Relaxed structures: Si3C

In Si3C, every C atom was replaced by Ge or Sn. Each began in the structure of Si3C, and the atoms and the lattice relaxed within its symmetry.

Si3Ge (P-4m2), relaxed in PBE (VASP):
{"group": "P-4m2", "cell": {"a": 3.913, "c": 5.526}, "sites": [["Ge", "1d", 0, 0, 0.5], ["Si", "1b", 0.5, 0.5, 0], ["Si", "2g", 0, 0.5, 0.7559]]}

Si3Sn (P-4m2), relaxed in PBE (VASP):
{"group": "P-4m2", "cell": {"a": 4.061, "c": 5.789}, "sites": [["Si", "1b", 0.5, 0.5, 0], ["Si", "2g", 0, 0.5, 0.7753], ["Sn", "1d", 0, 0, 0.5]]}
